Relaxed structures: Y2Sc3InN6

One point defect at a time was put into Y2Sc3InN6: N vacancy (site 6 of 6); Sc vacancy (site 3 of 3); Y vacancy (site 1 of 2). The perfect cell has 36 atoms. Its lattice was held, and the atoms relaxed.

A neutral N vacancy (site 6 of 6) in Y2Sc3InN6 (Pm), 36-atom cell, spin-polarized, relaxed in PBE:
35
Lattice="6.6248 -0.0119 -4.7224 -3.3021 -5.7621 -4.7224 -3.3227 5.774 -4.7224" pbc="T T T"
N 1.079 -1.991 -11.535
N -2.116 0.022 -11.474
N 1.04 2.034 -11.417
N 2.219 -3.741 -9.128
Sc 1.105 -1.967 -9.091
N -0.983 -1.919 -9.15
N 2.127 -0.067 -9.122
Y -2.13 -0.007 -9.122
N -1.142 2.007 -9.088
In 1.06 1.978 -9.106
N 2.292 3.8 -9.089
Sc 2.241 -3.789 -6.78
N -2.258 -3.731 -6.836
N 1.058 -2.009 -6.755
N -2.134 -0.005 -6.773
N 4.529 -0.007 -6.754
Sc -1.111 1.98 -6.756
Sc 2.234 3.826 -6.76
Sc -1.093 -1.961 -6.747
Y -4.484 0.037 -6.687
Y 2.141 0.033 -6.745
N 1.035 2.042 -6.745
N -2.262 3.784 -6.709
In -2.129 -3.96 -4.398
N -1.017 -1.976 -4.401
Sc 1.077 -1.985 -4.428
N 2.142 -0.077 -4.393
Y -2.159 -0.032 -4.384
Y 4.503 -0.005 -4.41
N -1.167 1.976 -4.425
In 1.055 2.012 -4.413
Sc -2.255 3.716 -4.397
Y 2.145 0.02 -2.124
Sc -1.081 -1.959 -2.049
Sc -1.076 1.989 -2.021

A neutral Sc vacancy (site 3 of 3) in Y2Sc3InN6 (Pm), 36-atom cell, spin-polarized, relaxed in PBE:
35
Lattice="6.6248 -0.0119 -4.7224 -3.3021 -5.7621 -4.7224 -3.3227 5.774 -4.7224" pbc="T T T"
N 0.955 -1.81 -11.488
N -2.122 -0.004 -11.485
N 1.038 1.998 -11.407
Sc 1.124 -2.014 -9.319
N -0.995 -1.985 -9.137
N -4.484 -0.074 -9.112
N 2.169 -0.09 -9.127
Y -2.145 -0.023 -9.126
N -1.131 2.001 -9.124
In 1.089 1.958 -9.122
N 2.313 3.824 -9.117
N 2.216 -3.724 -8.872
N -2.279 3.74 -6.859
N 4.328 -0.343 -6.752
N -2.062 0.014 -6.763
Y 2.081 -0.021 -6.768
Y -4.439 0.074 -6.755
Sc -1.084 1.98 -6.774
N 1.043 2.046 -6.841
Sc 2.191 3.845 -6.798
Sc 2.223 -3.792 -6.746
N -2.005 -3.749 -6.75
Sc -1.04 -1.932 -6.747
N 1.041 -2.018 -6.636
N -1.087 2.06 -4.641
In -2.301 -3.791 -4.54
Y 4.498 0.066 -4.508
N -1.04 -1.958 -4.385
Sc 1.073 -1.974 -4.387
N 2.123 -0.048 -4.402
Y -2.098 0.067 -4.278
In 1.027 1.974 -4.253
Sc -2.189 3.777 -4.229
Sc -1.099 -2.017 -2.017
Y 2.162 -0.029 -2.036

A neutral Y vacancy (site 1 of 2) in Y2Sc3InN6 (Pm), 36-atom cell, spin-polarized, relaxed in PBE:
35
Lattice="6.6248 -0.0119 -4.7224 -3.3021 -5.7621 -4.7224 -3.3227 5.774 -4.7224" pbc="T T T"
N -2.064 0.011 -11.578
N 1.062 -1.994 -11.464
N 1.031 1.98 -11.481
N 2.194 -3.744 -9.206
N 2.262 3.762 -9.207
N -0.934 -2.085 -9.131
Sc 1.141 -1.96 -9.138
N -4.85 -0.071 -9.133
N 2.167 -0.06 -9.118
In 1.115 1.922 -9.136
N -1.061 2.139 -9.127
Sc -1.089 -1.879 -6.971
Sc -1.118 1.91 -6.957
Y -4.375 0.016 -6.914
N -2.214 -3.699 -6.758
N 1.054 -2.006 -6.755
Y 2.139 0.028 -6.751
N 4.534 -0.008 -6.752
N 1.024 2.051 -6.754
N -2.249 3.73 -6.77
N -2.048 0.01 -6.665
Sc 2.199 -3.866 -6.576
Sc 2.195 3.883 -6.559
In -2.264 -3.768 -4.401
Sc 1.068 -1.932 -4.389
N 2.132 -0.067 -4.385
Y -2.135 -0.006 -4.408
Y 4.496 -0.022 -4.389
In 1.068 1.921 -4.383
Sc -2.289 3.761 -4.403
N -1.024 -1.972 -4.288
N -1.109 2.004 -4.293
Sc -1.075 -1.987 -2.037
Sc -1.074 1.993 -2.038
Y 2.245 0.013 -1.904
